Cu2HgGeSeS2Te (Cm)

This crystal was built from Cu2HgSiSe3Te (Cm) by replacing 66.7% of the Se by S in an ordered pattern, then replacing Si by Ge.

r2SCAN: meta-GGA DFT, gave the structure
HSE06: hybrid DFT, relaxed for itself
PBEsol: plane-wave DFT, relaxed for itself
HISS+SOC: hybrid DFT, at the r2SCAN geometry

Computing times, on virtual CPUs of a shared AMD EPYC server
Method | k-points | One run
r2SCAN | 8×8×8 | 3.4 min on 2 CPUs
PBEsol | 8×8×8 | 4.3 min on 1 CPU
HISS+SOC | 5×5×4 | 6.8 min on 12 CPUs
HSE06 | 8×8×8 | 2.1 min on 16 CPUs
One run is the wall time to compute the 8-atom cell from scratch, at fixed geometry with those k-points, plus any analysis of its bands, orbitals and charges, which differs between methods.

The formation energy's elemental references include the S8 molecule. HISS is a doubly range-separated hybrid on PBE, with exact exchange only at middle range. The density of states is a broadened average over interpolated bands, and can be 20% or more from the value at the Fermi level itself.

Band gap (eV): r2SCAN gives 0.17, HSE06 gives 0.77, PBEsol gives 0.00, HISS+SOC gives 1.01
Formation energy (eV/atom): r2SCAN gives −0.280, HSE06 gives −0.325, PBEsol gives −0.222
Volume per atom (Å³): r2SCAN gives 22.81, HSE06 gives 23.07, PBEsol gives 22.26
Bulk modulus (GPa): r2SCAN gives 63, PBEsol gives 67
Density of states at E_F (states/eV per atom): PBEsol gives 0.06
Shear modulus (GPa): r2SCAN gives 24, PBEsol gives 24
Debye temperature from elasticity (K): r2SCAN gives 234, PBEsol gives 232

The r2SCAN gap is so narrow that the bands may be crossed or inverted. r2SCAN+SOC in a DFT program has no result, as its electronic state failed the program's own checks.

At 0 K, PBEsol finds no imaginary vibration at the zone centre.

The crystal is monoclinic (Cm). Its primitive cell in fractional coordinates:
a, b, c = 5.754, 5.754, 6.808 Å; α, β, γ = 114.63°, 114.63°, 89.61°
Ge 0.9714 0.9714 0.4641
Cu 0.7745 0.249 0.0221
Cu 0.249 0.7745 0.0221
Se 0.8918 0.8918 0.7516
S 0.0777 0.6298 0.2129
S 0.6298 0.0777 0.2129
Te 0.3606 0.3606 0.766
Hg 0.4913 0.4913 0.4751